Relaxed structures: ZrSiC2

Films of ZrSiC2 with (10-10) faces were cut to different thicknesses. Each has the bulk's composition, and bare surfaces. Indices refer to the conventional cell of the ordered crystal (P63mc). The in-plane lattice was held at the bulk's, and all atoms relaxed.

The (10-10) surface of ZrSiC2 (P63mc), 5.7 Å film, relaxed in PBEsol (VASP):
16
Lattice="3.286 0 0 0 11.2354 0 0 0 17.7396" pbc="T T F"
Zr 0 1.047 6.224
C 1.643 11.139 6.819
Si 1.643 9.384 7.305
C 0 8.578 7.641
C 0 2.49 7.685
C 1.643 5.234 8.028
Si 1.643 3.439 8.167
Zr 0 6.418 8.6
Zr 1.643 0.8 9.14
Si 0 9.056 9.572
C 0 10.852 9.711
C 1.643 2.96 10.099
C 1.643 8.107 10.054
Si 0 3.766 10.435
C 0 5.521 10.92
Zr 1.643 6.665 11.515

The (10-10) surface of ZrSiC2 (P63mc), 8.5 Å film, relaxed in PBEsol (VASP):
24
Lattice="3.286 0 0 0 11.2354 0 0 0 20.5833" pbc="T T F"
Zr 0 0.984 6.142
C 1.643 11.063 6.791
Si 1.643 9.383 7.505
C 0 2.474 7.553
C 1.643 5.241 7.893
C 0 8.622 7.982
Si 1.643 3.452 8.126
Zr 0 6.316 8.619
Zr 1.643 0.889 8.985
Si 0 9.214 9.85
C 0 11.071 9.866
C 1.643 2.884 10.009
C 1.643 8.502 10.575
Si 0 3.596 10.734
C 0 5.454 10.717
Zr 1.643 6.507 11.599
Zr 0 0.698 11.964
Si 1.643 9.07 12.457
C 0 3.004 12.601
C 1.643 10.858 12.69
C 0 8.091 13.03
Si 1.643 3.765 13.079
C 1.643 5.445 13.792
Zr 0 6.602 14.441

The (10-10) surface of ZrSiC2 (P63mc), 11.4 Å film, relaxed in PBEsol (VASP):
32
Lattice="3.286 0 0 0 11.2354 0 0 0 23.4271" pbc="T T F"
Zr 0 0.854 6.146
C 1.643 10.953 6.834
C 0 2.391 7.519
C 1.643 5.176 7.732
Si 1.643 9.338 7.684
Si 1.643 3.414 8.059
C 0 8.568 8.191
Zr 0 6.222 8.488
Zr 1.643 0.915 8.955
C 0 11.083 9.842
C 1.643 2.925 9.991
Si 0 9.222 10.06
C 0 5.556 10.603
Si 0 3.673 10.747
C 1.643 8.663 10.881
Zr 1.643 6.503 11.588
Zr 0 0.885 11.84
C 0 3.045 12.546
Si 1.643 9.291 12.68
C 1.643 11.174 12.824
Si 1.643 3.604 13.367
C 0 8.543 13.436
C 1.643 5.466 13.585
Zr 0 6.533 14.472
Zr 1.643 0.605 14.939
C 1.643 2.95 15.236
Si 0 9.031 15.368
Si 0 3.72 15.743
C 0 10.794 15.695
C 1.643 8.009 15.908
C 0 5.335 16.593
Zr 1.643 6.471 17.281

The (10-10) surface of ZrSiC2 (P63mc), 14.2 Å film, relaxed in PBEsol (VASP):
40
Lattice="3.286 0 0 0 11.2354 0 0 0 26.2708" pbc="T T F"
Zr 0 0.775 6.161
C 1.643 10.873 6.841
C 0 2.309 7.554
C 1.643 5.098 7.706
Si 1.643 9.306 7.79
Si 1.643 3.351 8.091
C 0 8.507 8.281
Zr 0 6.157 8.44
Zr 1.643 0.865 8.94
C 0 11.018 9.806
C 1.643 2.865 10.051
Si 0 9.173 10.149
C 0 5.538 10.555
Si 0 3.678 10.791
C 1.643 8.65 11.01
Zr 1.643 6.475 11.541
Zr 0 0.976 11.754
C 0 3.127 12.623
C 1.643 0.006 12.705
Si 1.643 9.337 12.797
Si 1.643 3.719 13.473
C 1.643 5.624 13.566
C 0 8.745 13.648
Zr 0 6.594 14.517
Zr 1.643 0.857 14.729
C 1.643 3.032 15.26
Si 0 9.296 15.48
C 0 11.155 15.716
Si 0 3.555 16.122
C 1.643 8.483 16.22
C 0 5.4 16.465
Zr 1.643 6.483 17.331
Zr 0 0.539 17.831
C 0 2.889 17.99
Si 1.643 8.969 18.179
Si 1.643 3.689 18.481
C 1.643 10.716 18.565
C 0 7.926 18.717
C 1.643 5.255 19.43
Zr 0 6.393 20.11
